Relaxed structures: W4B3

Films of W4B3 were cut with (010) or (110) faces. Each has the bulk's composition, and bare surfaces. The in-plane lattice was held at the bulk's, and all atoms relaxed.

W4B3 (C2/m), relaxed in PBEsol:
{"group": "C2/m", "cell": {"a": 11.314, "b": 3.073, "c": 4.674, "beta": 100.96}, "sites": [["B", "2a", 0, 0, 0], ["B", "4i", 0.2346, 0, 0.3931], ["W", "4i", 0.076, 0.5, 0.2993], ["W", "4i", 0.162, 0, 0.8281]]}

W4B3 (C2/m), relaxed in r2SCAN+SOC:
{"group": "C2/m", "cell": {"a": 11.35, "b": 3.084, "c": 4.681, "beta": 100.92}, "sites": [["B", "2a", 0, 0, 0], ["B", "4i", 0.2347, 0, 0.3936], ["W", "4i", 0.0759, 0.5, 0.2991], ["W", "4i", 0.1622, 0, 0.8288]]}

The (010) surface of W4B3 (C2/m), 7.7 Å film, relaxed in r2SCAN:
35
Lattice="4.6861 -0.0019 0 -2.1436 11.1312 0 0 0 19.1467" pbc="T T F"
B -1.07 5.561 6.315
B 2.134 3.001 6.522
B 0.411 8.12 6.522
W 1.377 0.899 6.637
W 1.169 10.222 6.637
W -0.007 3.741 6.673
W 2.552 7.38 6.673
W 3.468 1.796 7.979
W 2.352 4.746 7.997
W 0.193 6.375 7.997
W -0.923 9.325 7.979
B -2.142 11.127 7.963
B 1.328 2.639 8.085
B 1.217 8.482 8.085
W 1.189 0.868 9.573
B 2.277 2.974 9.573
W 0.045 3.762 9.573
B -1.07 5.561 9.573
W 2.5 7.359 9.573
B 0.268 8.147 9.573
W 1.356 10.253 9.573
B 1.328 2.639 11.061
W 2.352 4.746 11.15
W 0.193 6.375 11.15
B 1.217 8.482 11.061
W 3.468 1.796 11.168
W -0.923 9.325 11.168
B -2.142 11.127 11.184
W 1.377 0.899 12.51
W -0.007 3.741 12.474
W 2.552 7.38 12.474
W 1.169 10.222 12.51
B 2.134 3.001 12.625
B 0.411 8.12 12.625
B -1.07 5.561 12.832

The (010) surface of W4B3 (C2/m), 7.7 Å film, relaxed in PBEsol:
35
Lattice="4.6746 -0.0035 0 -2.1421 11.1086 0 0 0 19.1467" pbc="T T F"
B -1.07 5.55 6.332
B 2.159 2.997 6.536
B 0.376 8.1 6.536
W 1.37 0.901 6.651
W 0.002 3.729 6.682
W 2.533 7.368 6.683
W 1.165 10.196 6.651
W 3.475 1.789 7.99
W 2.346 4.739 8.006
W 0.189 6.358 8.006
W -0.94 9.308 7.99
B -2.141 11.104 7.976
B 1.336 2.634 8.088
B 1.199 8.463 8.089
W 1.199 0.868 9.573
B 2.283 2.968 9.573
W 0.051 3.757 9.573
B -1.07 5.55 9.573
W 2.484 7.34 9.573
B 0.252 8.129 9.573
W 1.336 10.229 9.573
B 1.336 2.633 11.058
W 2.346 4.739 11.14
W 0.189 6.358 11.14
B 1.199 8.463 11.058
W 3.475 1.789 11.157
W -0.94 9.308 11.157
B -2.141 11.104 11.171
W 1.37 0.901 12.496
W 0.002 3.729 12.464
W 2.533 7.368 12.464
W 1.165 10.196 12.496
B 2.159 2.997 12.61
B 0.376 8.1 12.61
B -1.07 5.55 12.815

The (110) surface of W4B3 (C2/m), 11.8 Å film, relaxed in r2SCAN:
28
Lattice="4.6861 -0.0016 0 -1.072 5.7757 0 0 0 24.3936" pbc="T T F"
W 1.264 0.582 6.754
B 2.326 2.509 7.132
W 0.096 3.099 7.392
B 3.498 4.881 7.417
W 3.558 0.907 8.184
B 1.431 1.744 8.542
W 2.389 3.801 8.984
W 0.179 5.355 9.37
B 2.284 1.612 10.046
W 0.071 2.395 10.214
B 3.632 4.149 10.705
W 3.555 0.113 11.184
B 1.339 0.85 11.41
W 2.366 2.919 11.956
W 0.182 4.514 12.437
B 2.281 0.808 12.984
W 0.065 1.545 13.21
B 3.602 3.283 13.688
W 2.477 5.038 14.179
B 1.336 0.046 14.348
W 2.369 2.078 15.024
W 0.159 3.632 15.409
B 1.117 5.689 15.851
W 0.062 0.751 16.209
B 3.736 2.551 16.977
W 2.452 4.335 17.001
B 0.222 4.925 17.262
W 2.356 1.076 17.64

The (110) surface of W4B3 (C2/m), 11.8 Å film, relaxed in PBEsol:
28
Lattice="4.6746 -0.0032 0 -1.0712 5.7628 0 0 0 24.3936" pbc="T T F"
W 1.265 0.563 6.777
B 2.334 2.503 7.149
W 0.101 3.101 7.41
B 3.472 4.855 7.43
W 3.557 0.898 8.204
B 1.432 1.738 8.553
W 2.379 3.786 9.006
W 0.173 5.34 9.379
B 2.284 1.604 10.054
W 0.072 2.39 10.222
B 3.624 4.136 10.713
W 3.54 0.103 11.188
B 1.33 0.846 11.411
W 2.359 2.909 11.956
W 0.181 4.507 12.438
B 2.281 0.806 12.983
W 0.07 1.55 13.205
B 3.59 3.276 13.681
W 2.468 5.025 14.171
B 1.326 0.049 14.34
W 2.367 2.075 15.014
W 0.16 3.629 15.388
B 1.108 5.678 15.841
W 0.053 0.755 16.19
B 3.742 2.557 16.963
W 2.438 4.314 16.984
B 0.205 4.913 17.244
W 2.346 1.09 17.617

The (110) surface of W4B3 (C2/m), 11.8 Å film, relaxed in r2SCAN+SOC:
28
Lattice="4.6819 -0.0021 0 -1.0716 5.7821 0 0 0 24.3936" pbc="T T F"
W 1.261 0.576 6.757
B 2.32 2.5 7.134
W 0.094 3.107 7.399
B 3.491 4.884 7.419
W 3.557 0.902 8.192
B 1.427 1.742 8.544
W 2.388 3.799 8.986
W 0.175 5.362 9.375
B 2.283 1.611 10.047
W 0.071 2.399 10.218
B 3.627 4.151 10.707
W 3.55 0.109 11.183
B 1.336 0.852 11.411
W 2.365 2.919 11.957
W 0.18 4.522 12.436
B 2.281 0.807 12.983
W 0.066 1.55 13.21
B 3.6 3.288 13.687
W 2.474 5.042 14.176
B 1.333 0.048 14.346
W 2.37 2.08 15.019
W 0.157 3.642 15.407
B 1.118 5.699 15.849
W 0.059 0.757 16.202
B 3.736 2.555 16.975
W 2.451 4.334 16.995
B 0.225 4.941 17.26
W 2.356 1.083 17.636
